Relaxed structures: Ag2CuSn

In Ag2CuSn, every Ag atom was replaced by Ni, In or Sb. Each began in the structure of Ag2CuSn, and the atoms and the lattice relaxed within its symmetry.

Ag2CuSn (Fm-3m), unstable to distortion according to a learned potential, relaxed in PBE (CP2K):
{"group": "Fm-3m", "cell": {"a": 6.664}, "sites": [["Ag", "8c", 0.25, 0.25, 0.25], ["Cu", "4a", 0, 0, 0], ["Sn", "4b", 0, 0, 0.5]]}

Ni2CuSn (Fm-3m), unstable to distortion according to a learned potential, relaxed in PBE (CP2K):
{"group": "Fm-3m", "cell": {"a": 6.043}, "sites": [["Cu", "4a", 0, 0, 0], ["Ni", "8c", 0.25, 0.25, 0.25], ["Sn", "4b", 0, 0, 0.5]]}

In2CuSn (Fm-3m), unstable to distortion according to a learned potential, relaxed in PBE (CP2K):
{"group": "Fm-3m", "cell": {"a": 7.273}, "sites": [["Cu", "4a", 0, 0, 0], ["In", "8c", 0.25, 0.25, 0.25], ["Sn", "4b", 0, 0, 0.5]]}

Sb2CuSn (Fm-3m), unstable to distortion according to a learned potential, relaxed in PBE (CP2K):
{"group": "Fm-3m", "cell": {"a": 7.324}, "sites": [["Cu", "4a", 0, 0, 0], ["Sb", "8c", 0.25, 0.25, 0.25], ["Sn", "4b", 0, 0, 0.5]]}

In2CuSn (Fm-3m), held on the lattice of Ag2CuSn, relaxed in PBEsol (VASP):
{"group": "Fm-3m", "cell": {"a": 6.478}, "sites": [["Cu", "4a", 0, 0, 0], ["In", "8c", 0.25, 0.25, 0.25], ["Sn", "4b", 0, 0, 0.5]]}

In2CuSn (Fm-3m), held on the lattice of Ag2CuSn, relaxed in PBE (CP2K):
{"group": "Fm-3m", "cell": {"a": 6.664}, "sites": [["Cu", "4a", 0, 0, 0], ["In", "8c", 0.25, 0.25, 0.25], ["Sn", "4b", 0, 0, 0.5]]}
